Relaxed structures from a DFT study of interstitial Mo in GaAs (F-43m)

They can include metastable forms and reference structures, such as a clean host or a free molecule. Learned potentials proposed many of the starting structures, and made any amorphous part.

A periodic cell (As64Ga64Mo), relaxed in r2SCAN:
129
Lattice="-11.336 0 11.336 0 11.336 11.336 -11.336 11.336 0" pbc="T T T"
Ga -0.008 0.01 0.007
Ga -2.827 0.009 2.826
Ga -5.667 2.837 2.832
Ga -0.003 2.835 2.83
Ga -2.836 5.665 2.835
Ga -11.337 8.501 2.834
Ga -5.671 8.501 2.836
Ga -8.505 11.337 2.836
As -9.922 9.92 4.248
As -12.751 12.756 4.25
As -4.25 4.248 4.25
As -7.088 7.082 4.252
Ga -8.503 2.835 5.667
Ga -2.832 2.837 5.667
Ga -5.667 5.666 5.666
Ga -8.505 8.503 5.665
Ga -2.837 8.501 5.67
Ga -11.334 11.336 5.665
Ga -5.669 11.333 5.668
As -7.084 4.251 7.085
As -9.917 7.082 7.082
As -4.252 7.082 7.087
As -12.748 9.917 7.078
As -7.085 9.915 7.084
As -9.916 12.75 7.081
As -15.59 12.758 7.077
As -12.755 15.59 7.082
Ga -11.338 2.837 8.503
Ga -5.667 2.835 8.503
Ga -8.503 5.666 8.503
Ga -11.334 8.501 8.499
Ga -5.665 8.503 8.504
Ga -14.164 11.343 8.483
Ga -8.502 11.333 8.5
Ga -2.837 11.337 8.504
Ga -11.348 14.156 8.488
Ga -14.169 17.004 8.505
Ga -16.945 8.563 8.56
Ga -8.565 16.943 8.564
As -9.92 4.248 9.919
As -12.747 7.08 9.913
As -7.082 7.082 9.917
As -9.922 9.921 9.921
As -4.248 9.919 9.921
As -12.755 12.746 9.915
As -7.083 12.749 9.915
As -18.428 12.758 9.916
As -15.582 15.583 9.923
As -12.752 18.426 9.918
As -15.554 9.946 9.952
As -9.951 15.549 9.951
Ga -14.169 2.836 11.336
Ga -8.503 2.837 11.337
Ga -11.335 5.665 11.333
Ga -14.16 8.48 11.347
Ga -8.5 8.501 11.333
Ga -2.834 8.501 11.335
Ga -17.023 11.343 11.342
Ga -11.337 11.334 11.338
Ga -5.665 11.337 11.333
Ga -14.169 14.163 11.337
Ga -8.487 14.156 11.348
Ga -17.001 17.004 11.337
Ga -11.346 17.015 11.346
As -9.915 7.079 12.746
As -7.079 9.917 12.746
As -4.25 12.756 12.749
As -12.754 4.252 12.751
As -15.592 7.08 12.758
As -18.427 9.917 12.758
As -12.752 9.911 12.753
As -15.591 12.746 12.751
As -9.913 12.746 12.756
As -21.256 12.756 12.755
As -18.424 15.59 12.751
As -12.753 15.585 12.753
As -7.083 15.591 12.755
As -15.588 18.427 12.753
As -9.918 18.427 12.752
As -12.753 21.254 12.752
Ga -11.346 8.479 14.16
Ga -14.168 11.334 14.168
Ga -8.481 11.342 14.164
Ga -17.019 14.157 14.157
Ga -11.336 14.163 14.169
Ga -19.844 16.997 14.177
Ga -14.161 17.015 14.16
Ga -8.505 17.005 14.169
Ga -16.995 19.849 14.177
As -12.759 7.079 15.591
As -15.584 9.921 15.583
As -9.951 9.947 15.554
As -18.424 12.75 15.589
As -12.75 12.746 15.591
As -7.078 12.759 15.589
As -15.554 15.549 15.554
As -21.258 15.583 15.583
As -9.923 15.583 15.582
As -18.412 18.416 15.557
As -12.754 18.426 15.588
As -15.577 21.265 15.576
Ga -8.561 8.564 16.945
Ga -16.941 16.942 16.94
Ga -11.342 11.343 17.024
Ga -19.846 14.177 16.996
Ga -14.158 14.156 17.019
Ga -22.665 16.997 16.998
Ga -11.337 17.005 17
Ga -14.178 19.849 16.994
Ga -16.994 22.666 16.994
As -12.759 9.917 18.427
As -15.591 12.749 18.423
As -9.916 12.759 18.428
As -18.421 15.562 18.42
As -12.751 15.591 18.422
As -21.285 18.416 18.429
Mo -18.421 18.431 18.419
As -15.558 18.417 18.412
As -18.42 21.29 18.422
Ga -16.998 14.176 19.844
Ga -14.177 16.998 19.843
Ga -22.665 19.849 19.848
Ga -19.848 22.666 19.848
As -12.756 12.756 21.255
As -15.586 15.585 21.256
As -18.429 18.418 21.283
As -21.266 21.265 21.266
Ga -16.999 16.997 22.665
Ga -19.848 19.849 22.665

A periodic cell (As64Ga64Mo, charge +1, net moment 1 μB), relaxed in r2SCAN:
129
Lattice="-11.336 0 11.336 0 11.336 11.336 -11.336 11.336 0" pbc="T T T"
Ga -0.014 0.024 0.013
Ga -2.821 0.024 2.821
Ga -5.664 2.847 2.831
Ga -8.505 5.677 2.838
Ga -2.837 5.669 2.836
Ga -11.336 8.513 2.834
Ga -5.674 8.51 2.842
Ga -8.509 11.35 2.842
As -9.919 9.926 4.25
As -4.251 4.257 4.251
As -7.088 7.09 4.255
As -12.749 12.766 4.25
Ga -5.642 0.023 5.642
Ga -14.166 8.526 5.642
Ga -8.501 2.846 5.669
Ga -2.831 2.846 5.664
Ga -11.332 5.677 5.665
Ga -5.667 5.674 5.668
Ga -8.503 8.511 5.668
Ga -2.842 8.51 5.674
Ga -5.671 11.344 5.671
Ga -11.327 11.35 5.66
As -7.084 4.259 7.085
As -9.915 7.09 7.082
As -4.254 7.089 7.088
As -12.745 9.924 7.076
As -7.084 9.925 7.085
As -15.585 12.768 7.082
As -9.905 12.768 7.08
As -12.756 15.6 7.086
Ga -8.529 0.025 8.529
Ga -11.339 2.847 8.506
Ga -5.668 2.845 8.502
Ga -14.165 5.666 8.515
Ga -8.502 5.674 8.503
Ga -2.838 5.676 8.505
Ga -11.327 8.51 8.496
Ga -5.667 8.51 8.503
Ga -0.001 8.525 8.528
Ga -14.166 11.341 8.479
Ga -8.499 11.343 8.499
Ga -2.842 11.35 8.51
Ga -11.369 14.141 8.48
Ga -16.949 8.588 8.551
Ga -8.649 16.945 8.648
As -9.918 4.257 9.919
As -12.742 7.092 9.913
As -7.082 7.089 9.916
As -9.917 9.929 9.917
As -4.25 9.926 9.92
As -12.766 12.739 9.92
As -18.423 12.769 9.921
As -7.08 12.768 9.905
As -15.584 15.59 9.922
As -12.755 18.428 9.922
As -15.553 9.941 9.955
As -9.989 15.5 9.989
Ga -14.166 2.844 11.34
Ga -8.506 2.846 11.34
Ga -16.993 5.668 11.337
Ga -11.333 5.669 11.334
Ga -5.665 5.677 11.333
Ga -8.496 8.51 11.328
Ga -2.834 8.512 11.336
Ga -17.027 11.342 11.341
Ga -11.334 11.335 11.336
Ga -5.66 11.35 11.328
Ga -14.174 14.168 11.332
Ga -8.528 19.86 11.337
Ga -14.153 8.481 11.353
Ga -8.479 14.142 11.369
Ga -11.357 17.018 11.357
As -9.912 7.091 12.743
As -7.075 9.924 12.745
As -15.587 12.741 12.741
As -4.25 12.767 12.749
As -18.42 15.599 12.749
As -12.753 4.26 12.753
As -15.594 7.091 12.762
As -18.43 9.923 12.759
As -12.752 9.921 12.753
As -9.918 12.739 12.767
As -21.256 12.766 12.756
As -12.753 15.578 12.754
As -7.086 15.6 12.756
As -15.583 18.428 12.752
As -9.923 18.428 12.755
As -12.753 21.261 12.753
Ga -17.025 14.143 14.139
Ga -11.341 2.843 14.165
Ga -8.515 5.666 14.166
Ga -11.353 8.48 14.153
Ga -5.641 8.527 14.168
Ga -14.171 11.335 14.171
Ga -8.478 11.341 14.167
Ga -11.331 14.168 14.175
Ga -14.151 17.017 14.151
As -15.522 15.504 15.522
As -12.763 7.091 15.594
As -15.589 9.93 15.588
As -9.955 9.941 15.553
As -12.74 12.74 15.587
As -18.426 12.768 15.6
As -7.082 12.769 15.585
As -21.262 15.599 15.579
As -9.921 15.591 15.584
As -18.387 18.403 15.562
As -12.751 18.427 15.583
As -15.57 21.279 15.572
Ga -8.552 8.587 16.95
Ga -16.861 16.954 16.863
Ga -11.337 5.667 16.992
Ga -11.34 11.342 17.028
Ga -14.139 14.143 17.025
Ga -19.841 14.216 17.001
As -12.76 9.923 18.43
As -15.6 12.768 18.426
As -9.921 12.769 18.424
As -12.749 15.599 18.42
As -18.423 15.674 18.423
Mo -18.421 18.436 18.422
As -15.561 18.404 18.388
As -18.422 21.33 18.422
As -21.272 18.403 18.456
Ga -17.001 14.216 19.84
As -12.757 12.767 21.256
As -15.58 15.6 21.261
As -18.456 18.403 21.271
As -21.27 21.279 21.27

A periodic cell (As64Ga64Mo, charge +3, net moment 3 μB), relaxed in r2SCAN:
129
Lattice="-11.336 0 11.336 0 11.336 11.336 -11.336 11.336 0" pbc="T T T"
Ga -0.015 0.016 0.015
Ga -2.821 2.821 0.014
Ga -5.636 5.636 0.015
Ga -8.535 8.535 0.015
Ga -2.82 0.015 2.82
Ga -5.653 2.836 2.835
Ga -0.014 2.821 2.821
Ga -8.498 5.673 2.849
Ga -2.835 5.655 2.835
Ga -11.335 8.517 2.836
Ga -8.516 11.334 2.836
Ga -5.672 8.5 2.85
As -12.752 12.753 4.25
As -4.251 4.252 4.251
As -7.085 7.086 4.258
As -9.918 9.918 4.252
Ga -5.634 0.02 5.633
Ga -0.015 5.636 5.635
Ga -14.156 8.534 5.635
Ga -8.532 14.158 5.637
Ga -2.835 2.836 5.653
Ga -8.499 2.853 5.671
Ga -11.321 5.674 5.672
Ga -5.667 5.668 5.667
Ga -8.502 8.503 5.668
Ga -2.851 8.5 5.671
Ga -11.334 11.334 5.655
Ga -5.672 11.321 5.672
As -7.085 4.26 7.085
As -9.911 7.085 7.085
As -4.259 7.085 7.085
As -12.747 9.914 7.089
As -7.085 9.913 7.085
As -9.913 12.746 7.088
As -15.592 12.764 7.089
As -12.762 15.593 7.088
Ga -8.537 0.02 8.536
Ga -11.335 2.836 8.517
Ga -5.671 2.852 8.499
Ga -14.156 5.636 8.534
Ga -8.503 5.668 8.502
Ga -2.849 5.673 8.498
Ga -11.32 8.5 8.498
Ga -5.668 8.503 8.502
Ga -0.015 8.536 8.536
Ga -8.499 11.322 8.498
Ga -2.836 11.334 8.516
Ga -14.141 11.368 8.471
Ga -11.366 14.141 8.47
Ga -5.637 14.158 8.533
Ga -16.879 8.643 8.628
Ga -8.638 16.88 8.635
As -9.919 4.253 9.918
As -12.744 7.089 9.912
As -7.085 7.086 9.911
As -9.923 9.924 9.921
As -4.252 9.918 9.918
As -7.088 12.745 9.913
As -18.417 12.764 9.914
As -12.753 12.755 9.925
As -15.584 15.587 9.921
As -12.762 18.419 9.914
As -15.506 10.002 10.001
As -10.002 15.505 10.002
Ga -8.518 2.836 11.335
Ga -11.335 5.655 11.335
Ga -5.672 5.674 11.32
Ga -8.499 8.501 11.319
Ga -2.836 8.518 11.335
Ga -11.332 11.335 11.332
Ga -5.655 11.334 11.334
Ga -14.174 14.177 11.331
Ga -14.14 8.471 11.366
Ga -17.036 11.368 11.366
Ga -8.469 14.141 11.366
Ga -11.366 17.038 11.366
As -9.912 7.09 12.744
As -7.089 9.913 12.746
As -18.418 15.593 12.742
As -15.592 18.419 12.744
As -12.753 4.249 12.753
As -15.593 7.09 12.761
As -18.417 9.914 12.76
As -12.753 9.927 12.753
As -21.256 12.753 12.754
As -15.581 12.755 12.752
As -9.925 12.755 12.753
As -4.249 12.753 12.752
As -12.753 15.583 12.752
As -7.088 15.593 12.763
As -9.914 18.419 12.762
As -12.753 21.257 12.753
Ga -11.366 8.471 14.14
Ga -8.471 11.367 14.14
Ga -17.037 14.141 14.139
Ga -14.14 17.037 14.139
Ga -8.534 5.636 14.155
Ga -5.635 8.535 14.156
Ga -14.174 11.335 14.174
Ga -11.332 14.177 14.174
As -10 10.001 15.506
As -15.503 15.504 15.503
As -12.761 7.09 15.593
As -15.584 9.924 15.583
As -18.417 12.745 15.593
As -12.752 12.755 15.58
As -7.09 12.764 15.592
As -21.267 15.574 15.574
As -9.922 15.588 15.584
As -18.422 18.422 15.6
As -12.745 18.419 15.592
As -15.573 21.27 15.573
Ga -8.628 8.638 16.878
Ga -16.871 16.879 16.868
Ga -11.366 11.368 17.035
Ga -14.14 14.141 17.037
As -12.76 9.914 18.417
As -15.593 12.745 18.418
As -9.914 12.764 18.416
As -18.42 15.608 18.421
As -12.743 15.593 18.418
As -21.243 18.422 18.419
Mo -18.42 18.419 18.423
As -15.603 18.422 18.423
As -18.422 21.251 18.42
As -18.419 18.422 21.241
As -12.754 12.753 21.256
As -15.575 15.575 21.267
As -21.269 21.27 21.269

A periodic cell (As27Ga27Mo, charge +3, net moment 3 μB), relaxed in HSE06:
55
Lattice="-8.502 0 8.502 0 8.502 8.502 -8.502 8.502 0" pbc="T T T"
Ga -2.853 5.64 2.833
Ga -5.709 8.488 2.796
Ga -8.508 11.293 2.8
As -4.262 4.238 4.242
As -7.081 7.056 4.237
As -9.939 9.917 4.241
Ga -2.855 2.83 5.648
Ga -8.513 8.485 5.592
Ga -5.672 5.639 5.651
Ga -0.013 5.682 5.689
Ga -2.816 8.488 5.689
Ga -11.22 5.803 5.788
Ga -5.821 11.193 5.796
As -7.085 4.225 7.064
As -4.256 7.056 7.061
As -12.765 9.917 7.066
As -9.94 12.74 7.066
As -9.842 7.149 7.165
As -7.175 9.816 7.158
Ga -5.705 2.791 8.496
Ga -8.512 5.573 8.494
Ga -2.816 5.682 8.491
Ga -11.415 8.485 8.494
Ga -5.609 8.485 8.493
Ga -2.82 11.293 8.49
Ga -8.513 11.38 8.493
Ga -5.709 14.184 8.495
Ga -8.513 16.981 8.493
As -7.182 7.15 9.823
As -9.848 9.816 9.831
As -9.94 4.225 9.923
As -12.769 7.056 9.926
As -15.608 9.893 9.899
As -4.26 9.918 9.922
As -12.754 12.728 9.943
As -7.085 12.741 9.922
As -9.925 15.579 9.905
Ga -5.807 5.798 11.198
Ga -11.21 11.193 11.186
Ga -2.818 8.492 11.299
Ga -5.67 11.332 11.336
Ga -8.512 14.185 11.297
Ga -8.513 8.485 11.396
As -9.945 7.056 12.749
As -12.762 9.932 12.746
As -7.086 9.918 12.746
Mo -12.76 12.723 12.748
As -9.964 12.731 12.737
As -12.762 15.546 12.746
As -15.563 12.73 12.755
Ga -5.708 8.492 14.188
Ga -8.519 11.293 14.186
As -12.771 12.729 15.546
As -9.919 9.893 15.59
As -15.603 15.579 15.584

A periodic cell (As27Ga27Mo, charge +2, net moment 2 μB), relaxed in HSE06:
55
Lattice="-8.502 0 8.502 0 8.502 8.502 -8.502 8.502 0" pbc="T T T"
Ga -2.851 5.645 2.827
Ga -5.693 8.504 2.813
Ga -8.508 11.297 2.808
As -4.262 4.239 4.242
As -7.085 7.059 4.232
As -9.932 9.918 4.245
Ga -8.517 8.475 5.609
Ga -2.85 2.832 5.654
Ga -5.677 5.644 5.654
Ga -0.01 5.674 5.682
Ga -11.266 5.823 5.737
Ga -2.835 8.505 5.668
Ga -5.839 11.202 5.777
As -7.088 4.218 7.061
As -4.25 7.058 7.06
As -12.763 9.919 7.074
As -9.934 12.743 7.074
As -9.853 7.113 7.155
As -7.161 9.803 7.163
Ga -8.501 5.577 8.506
Ga -2.823 5.673 8.498
Ga -11.399 8.474 8.489
Ga -5.615 8.462 8.512
Ga -0.013 8.485 8.491
Ga -14.198 11.299 8.5
Ga -2.836 11.307 8.469
Ga -8.509 11.361 8.495
Ga -5.697 14.174 8.476
As -9.841 9.802 9.842
As -9.945 4.218 9.919
As -12.776 7.059 9.922
As -7.134 7.093 9.87
As -15.606 9.895 9.903
As -4.258 9.926 9.912
As -12.731 12.706 9.921
As -7.091 12.75 9.916
As -9.927 15.583 9.904
Ga -11.221 11.198 11.171
Ga -5.734 5.763 11.28
Ga -2.814 8.512 11.298
Ga -5.676 11.335 11.33
Ga -8.53 14.174 11.31
Ga -8.493 8.46 11.388
As -7.096 9.926 12.747
As -12.763 9.958 12.744
Mo -12.765 12.749 12.743
As -9.983 12.72 12.725
As -9.946 7.058 12.755
As -15.595 12.71 12.774
As -12.75 15.626 12.758
Ga -5.71 8.512 14.191
Ga -8.538 11.307 14.169
As -12.783 12.72 15.525
As -9.925 9.895 15.583
As -15.604 15.583 15.581

A periodic cell (As27Ga27Mo, charge +1, net moment 1 μB), relaxed in HSE06:
55
Lattice="-8.502 0 8.502 0 8.502 8.502 -8.502 8.502 0" pbc="T T T"
Ga -2.851 5.654 2.829
Ga -8.499 11.318 2.828
As -4.261 4.236 4.243
As -7.08 7.063 4.219
As -9.931 9.914 4.24
Ga -8.532 8.45 5.609
Ga -2.846 2.825 5.659
Ga -11.299 5.736 5.704
Ga -5.674 5.654 5.655
Ga -8.505 14.166 5.69
Ga -5.831 11.244 5.808
As -7.082 4.221 7.063
As -9.896 7.069 7.112
As -4.235 7.063 7.06
As -7.16 9.781 7.145
As -12.768 9.913 7.075
As -9.925 12.736 7.081
Ga -8.511 5.589 8.496
Ga -11.399 8.451 8.476
Ga -5.622 8.451 8.513
Ga -14.178 11.32 8.506
Ga -8.514 11.32 8.493
Ga -2.848 11.323 8.478
Ga -11.314 14.166 8.501
Ga -5.715 14.168 8.485
As -9.863 9.782 9.847
As -9.943 4.221 9.925
As -12.79 7.063 9.926
As -7.125 7.071 9.88
As -15.599 9.918 9.909
As -4.255 9.917 9.912
As -12.711 12.716 9.912
As -7.101 12.736 9.906
As -9.92 15.595 9.9
Ga -11.195 11.246 11.18
Ga -5.725 5.729 11.284
Ga -14.181 8.531 11.329
Ga -2.824 8.501 11.308
Ga -5.679 11.328 11.327
Ga -8.52 14.168 11.293
Ga -8.493 8.45 11.382
As -7.095 9.916 12.749
As -12.765 9.998 12.744
As -9.93 12.721 12.691
Mo -12.763 12.774 12.745
As -12.764 15.628 12.744
As -9.946 7.062 12.769
As -15.597 12.717 12.795
Ga -11.349 8.532 14.157
Ga -5.7 8.501 14.181
Ga -8.528 11.322 14.158
As -9.931 9.92 15.578
As -12.82 12.719 15.576
As -15.609 15.595 15.588
Ga -8.515 8.514 16.993

A periodic cell (As27Ga27Mo), relaxed in HSE06:
55
Lattice="-8.502 0 8.502 0 8.502 8.502 -8.502 8.502 0" pbc="T T T"
Ga -5.67 2.834 2.835
Ga -2.833 5.666 2.834
Ga -11.33 8.496 2.834
As -7.079 7.073 4.232
As -9.92 9.922 4.247
As -4.25 4.25 4.253
Ga -8.503 8.486 5.635
Ga -11.288 5.735 5.723
Ga -5.67 5.666 5.67
Ga -14.174 8.497 5.677
Ga -11.335 11.336 5.671
Ga -5.741 11.266 5.742
Ga -8.486 14.17 5.688
As -7.078 4.227 7.08
As -9.886 7.101 7.12
As -4.229 7.072 7.08
As -12.759 9.922 7.086
As -7.121 9.861 7.127
As -9.918 12.758 7.087
Ga -8.505 0.017 8.501
Ga -8.5 5.62 8.507
Ga -11.371 8.486 8.504
Ga -5.629 8.486 8.507
Ga -14.16 11.332 8.522
Ga -8.501 11.352 8.505
Ga -11.317 14.171 8.517
Ga -5.688 14.174 8.491
As -9.925 4.225 9.931
As -12.775 7.074 9.929
As -7.11 7.101 9.894
As -15.589 9.925 9.92
As -9.877 9.86 9.886
As -4.24 9.922 9.927
As -12.728 12.757 9.908
As -7.086 12.761 9.924
As -9.913 15.604 9.914
Ga -5.713 5.733 11.29
Ga -14.177 8.518 11.332
Ga -11.267 11.266 11.261
Ga -8.52 14.173 11.32
Ga -8.497 8.484 11.376
Ga -16.983 11.334 11.352
As -9.915 12.762 12.728
As -9.925 7.073 12.778
As -12.756 9.907 12.75
As -7.082 9.923 12.765
As -15.593 12.759 12.78
Mo -12.756 12.784 12.752
As -12.752 15.616 12.758
Ga -11.334 8.518 14.173
Ga -8.524 11.338 14.158
As -9.922 9.928 15.586
As -12.781 12.761 15.601
As -15.594 15.603 15.595
Ga -11.348 11.336 16.988

A periodic cell (As27Ga27Mo, charge +4, net moment 2 μB), relaxed in HSE06:
55
Lattice="-8.502 0 8.502 0 8.502 8.502 -8.502 8.502 0" pbc="T T T"
Ga -0.116 0.129 0.113
Ga -2.742 2.765 0.077
Ga -5.66 5.664 0.181
Ga -2.701 0.129 2.695
Ga -0.083 2.755 2.721
Ga -5.647 2.836 2.857
Ga -2.845 5.639 2.856
Ga -8.461 5.652 2.863
Ga -5.664 8.459 2.86
As -4.245 4.237 4.253
As -7.059 7.055 4.258
As -9.889 9.907 4.296
Ga -2.842 2.839 5.649
Ga -5.66 0.143 5.657
Ga -8.469 2.839 5.67
Ga -5.655 5.641 5.661
Ga -11.159 5.671 5.653
Ga -0.154 5.673 5.662
Ga -8.458 8.459 5.653
Ga -2.852 8.462 5.668
Ga -5.658 11.177 5.658
As -7.065 4.236 7.067
As -9.883 7.1 7.11
As -4.25 7.056 7.062
As -12.707 9.909 7.102
As -7.092 9.887 7.098
As -9.92 12.708 7.101
Ga -5.663 2.834 8.46
Ga -8.464 5.64 8.462
Ga -2.849 5.654 8.457
Ga -11.309 8.494 8.513
Ga -5.646 8.462 8.461
Ga -8.488 11.316 8.5
As -9.909 4.293 9.906
As -12.703 7.1 9.948
As -7.109 7.104 9.874
As -15.517 9.907 9.923
As -9.909 9.923 9.91
As -4.293 9.914 9.895
As -12.717 12.706 9.879
As -7.097 12.705 9.944
As -9.905 15.502 9.911
Ga -5.65 5.67 11.137
Ga -8.507 8.499 11.305
Ga -11.326 11.317 11.322
As -9.929 7.104 12.71
As -12.721 9.887 12.725
As -7.106 9.912 12.715
As -15.573 12.703 12.731
As -9.891 12.707 12.722
As -12.706 15.543 12.713
Mo -14.164 14.17 14.147
As -9.925 9.912 15.527
As -12.742 12.718 15.594
As -15.587 15.536 15.623

A periodic cell (As27Ga27Mo, charge -2, net moment 2 μB), relaxed in HSE06:
55
Lattice="-8.502 0 8.502 0 8.502 8.502 -8.502 8.502 0" pbc="T T T"
Ga -2.882 0.054 2.858
Ga -5.683 2.831 2.869
As -7.105 7.084 4.224
As -4.232 4.253 4.26
As -9.907 9.965 4.252
Ga -5.687 5.658 5.646
Ga -8.496 8.521 5.656
Ga -11.292 11.37 5.7
Ga -8.339 14.32 6.07
As -9.907 7.055 7.027
As -12.699 9.891 7.008
As -7.072 9.976 7.034
As -7.088 4.218 7.064
As -4.285 7.095 7.071
As -9.919 12.788 7.133
As -15.238 7.783 7.71
Ga -14.234 11.169 8.413
Ga -11.403 2.946 8.501
Ga -2.906 5.632 8.489
Ga -8.506 5.653 8.48
Ga -11.389 8.404 8.463
Ga -5.7 8.535 8.473
Ga -8.536 11.302 8.511
Ga -5.916 14.12 8.525
Ga -0.259 8.535 8.577
As -12.756 12.59 9.766
As -12.774 6.965 9.898
As -7.064 7.064 9.884
As -9.915 9.789 9.89
As -4.28 9.96 9.902
As -9.92 4.287 9.952
As -15.693 9.936 9.95
As -7.156 12.694 9.99
As -10.061 15.541 9.977
Ga -14.099 14.046 11.149
Ga -14.196 8.449 11.228
Ga -11.326 11.253 11.26
Ga -8.534 14.162 11.327
Ga -11.293 5.738 11.403
Ga -8.475 8.438 11.38
Ga -16.959 11.421 11.395
As -12.66 15.416 12.587
As -12.753 9.833 12.656
As -9.847 12.629 12.668
As -15.478 12.845 12.719
As -7.043 9.872 12.765
As -9.817 7.04 12.891
Ga -11.196 14.076 14.049
Ga -11.34 8.493 14.137
Ga -14.117 11.318 14.05
Ga -14.081 16.963 14.103
Ga -8.485 11.262 14.174
Mo -14.399 14.505 14.538
As -12.691 12.769 15.404
As -10.033 9.986 15.597

A periodic cell (As27Ga27Mo, charge -4), relaxed in HSE06:
55
Lattice="-8.502 0 8.502 0 8.502 8.502 -8.502 8.502 0" pbc="T T T"
Ga -2.703 0.152 2.745
Ga -5.661 2.766 2.896
As -7.086 7.101 4.228
As -9.824 9.998 4.24
As -4.226 4.23 4.281
Ga -5.688 5.655 5.66
Ga -8.535 8.489 5.7
Ga -11.338 11.257 5.693
Ga -8.408 14.274 6.341
As -12.759 9.742 6.987
As -7.141 10.04 6.979
As -7.075 4.197 7.086
As -9.893 6.989 7.086
As -4.311 7.133 7.082
As -10.035 12.691 7.226
Ga -0.202 8.544 8.443
Ga -5.725 8.659 8.395
Ga -14.205 11.127 8.418
Ga -5.695 13.868 8.443
Ga -2.958 5.651 8.527
Ga -11.372 8.365 8.503
Ga -11.354 3.131 8.572
Ga -8.467 5.617 8.583
Ga -8.567 11.234 8.571
As -7.018 7.182 9.832
As -12.758 12.579 9.828
As -12.729 6.875 9.916
As -15.652 9.86 9.921
As -4.228 10.006 9.857
As -9.965 15.552 9.891
As -9.925 9.738 9.986
As -7.115 12.648 9.985
As -9.742 4.172 10.118
Ga -5.465 5.716 11.139
Ga -14.108 8.448 11.231
Ga -11.336 11.236 11.34
Ga -8.481 14.162 11.307
Ga -11.187 5.686 11.449
Ga -8.461 8.359 11.461
Ga -16.533 11.443 11.671
As -7.431 5.388 12.426
As -12.498 15.608 12.526
As -12.906 10.002 12.732
As -9.855 12.689 12.681
As -7.017 9.808 12.826
As -9.863 7.072 13.035
Ga -14.769 11.598 13.637
Ga -14.102 16.679 14.046
Ga -11.449 8.598 14.123
Ga -11.275 14.128 14.071
Ga -8.497 11.258 14.172
Mo -14.472 14.083 14.406
As -12.681 12.519 15.206
As -10.072 10.039 15.607
As -15.295 15.953 16.096

A periodic cell (As27Ga27Mo, charge -3, net moment 3 μB), relaxed in HSE06:
55
Lattice="-8.502 0 8.502 0 8.502 8.502 -8.502 8.502 0" pbc="T T T"
Ga -2.85 0.081 2.805
Ga -5.657 2.846 2.842
Ga -8.483 5.71 2.864
Ga -7.97 10.99 3.354
As -4.239 4.271 4.269
As -7.074 7.158 4.268
As -9.954 9.896 4.307
Ga -6.256 11.222 5.1
Ga -8.496 2.837 5.691
Ga -5.67 5.699 5.673
Ga -14.144 8.519 5.704
Ga -11.349 11.328 5.697
Ga -11.318 5.699 5.766
Ga -8.534 8.512 5.759
Ga -8.515 14.023 5.829
As -7.069 4.268 7.106
As -4.255 7.141 7.084
As -12.711 9.908 7.134
As -7.109 9.972 7.082
As -9.867 7.061 7.175
As -9.972 12.704 7.207
Ga -8.531 0.072 8.484
Ga -11.372 3.007 8.47
Ga -14.078 5.707 8.528
Ga -2.846 5.712 8.509
Ga -5.721 8.559 8.463
Ga -14.146 11.328 8.505
Ga -8.517 5.601 8.623
Ga -11.284 8.486 8.568
Ga -8.479 11.299 8.578
As -6.983 7.075 9.901
As -15.528 9.877 9.886
As -4.264 9.977 9.861
As -12.647 12.708 9.894
As -7.064 12.802 9.937
As -9.917 15.626 9.926
As -9.827 4.074 10.007
As -12.664 7.052 9.989
As -9.834 9.856 10.021
Ga -11.208 5.597 11.328
Ga -14.076 8.51 11.32
Ga -14.023 14.111 11.274
Ga -8.432 8.36 11.42
Ga -11.276 11.296 11.384
As -7.8 4.926 11.987
As -7.067 9.919 12.774
As -12.759 9.966 12.761
As -9.905 12.795 12.788
As -12.684 15.646 12.785
As -9.903 7.03 12.878
Mo -14.539 13.742 13.792
Ga -11.358 8.529 14.114
As -12.859 12.781 15.491
As -9.983 9.968 15.581
As -15.551 15.644 15.655

A periodic cell (As27Ga27Mo, charge -1, net moment 1 μB), relaxed in HSE06:
55
Lattice="-8.502 0 8.502 0 8.502 8.502 -8.502 8.502 0" pbc="T T T"
Ga -11.333 8.505 2.839
Ga -5.657 8.497 2.849
As -7.091 7.069 4.231
As -9.915 9.928 4.247
As -4.252 4.255 4.252
Ga -8.501 8.484 5.639
Ga -11.299 5.74 5.714
Ga -5.676 5.668 5.676
Ga -14.167 8.504 5.675
Ga -11.333 11.335 5.672
Ga -5.727 11.265 5.74
As -7.079 4.217 7.083
As -9.892 7.104 7.114
As -4.225 7.072 7.085
As -12.758 9.928 7.089
As -7.115 9.869 7.12
As -9.918 12.761 7.085
Ga -8.503 0.015 8.503
Ga -8.501 5.622 8.506
Ga -11.368 8.482 8.506
Ga -5.633 8.486 8.505
Ga -14.154 11.325 8.538
Ga -8.501 11.351 8.505
Ga -11.317 14.165 8.525
Ga -5.686 14.167 8.486
As -9.92 4.216 9.93
As -12.775 7.069 9.919
As -7.106 7.101 9.898
As -15.579 9.909 9.928
As -9.886 9.868 9.889
As -4.243 9.929 9.921
As -12.734 12.761 9.914
As -7.091 12.764 9.921
As -9.918 15.613 9.915
Ga -11.328 5.667 11.332
Ga -5.7 5.735 11.3
Ga -11.272 11.265 11.272
Ga -5.674 11.338 11.334
Ga -8.529 14.168 11.323
Ga -8.499 8.486 11.372
Ga -16.965 11.327 11.356
As -12.765 9.923 12.741
As -9.922 12.766 12.732
As -9.916 7.071 12.78
As -7.088 9.929 12.765
As -15.587 12.761 12.774
Mo -12.756 12.769 12.754
As -12.752 15.625 12.757
Ga -11.354 8.515 14.151
Ga -8.538 11.337 14.157
Ga -16.976 14.165 14.19
As -9.931 9.915 15.58
As -12.775 12.77 15.595
As -15.591 15.612 15.593
Ga -11.351 11.337 16.975
